Relaxed structures: SiC

One point defect at a time was put into strained SiC: Si-on-C antisite; Si vacancy; C-on-Si antisite. The perfect cell has 36 atoms. Its lattice was held, and the atoms relaxed.

A neutral Si-on-C antisite in SiC (P63mc), under -0.75% of biaxial strain in the (0001) plane, 36-atom cell, relaxed in PBEsol (GPAW):
{"group": "R3m", "cell": {"a": 9.157, "c": 15.204}, "sites": [["C", "3a", 0, 0, 0.5142], ["C", "3a", 0, 0, 0.8463], ["C", "9b", 0.2198, 0.4395, 0.6756], ["C", "9b", 0.2199, 0.4397, 0.0191], ["C", "9b", 0.2218, 0.4435, 0.3471], ["C", "18c", 0.0035, 0.3334, 0.5135], ["Si", "3a", 0, 0, 0.0374], ["Si", "3a", 0, 0, 0.1794], ["Si", "3a", 0, 0, 0.3891], ["Si", "3a", 0, 0, 0.7211], ["Si", "9b", 0.2083, 0.4166, 0.8969], ["Si", "9b", 0.2208, 0.4416, 0.5527], ["Si", "9b", 0.2219, 0.4439, 0.2223], ["Si", "18c", 0.0026, 0.3334, 0.7235]]}

A neutral C-on-Si antisite in SiC (P63mc), under -0.75% of biaxial strain in the (0001) plane, 36-atom cell, relaxed in PBEsol (GPAW):
{"group": "R3m", "cell": {"a": 9.157, "c": 15.204}, "sites": [["C", "3a", 0, 0, 0.0555], ["C", "3a", 0, 0, 0.1661], ["C", "3a", 0, 0, 0.5136], ["C", "3a", 0, 0, 0.8463], ["C", "9b", 0.1969, 0.0984, 0.019], ["C", "9b", 0.2198, 0.1099, 0.3451], ["C", "9b", 0.2221, 0.111, 0.6807], ["C", "18c", 0.0001, 0.3347, 0.1813], ["Si", "3a", 0, 0, 0.3889], ["Si", "3a", 0, 0, 0.7224], ["Si", "9b", 0.2182, 0.1091, 0.8913], ["Si", "9b", 0.2196, 0.1098, 0.2188], ["Si", "9b", 0.2218, 0.1109, 0.556], ["Si", "18c", 0.0021, 0.3311, 0.056]]}
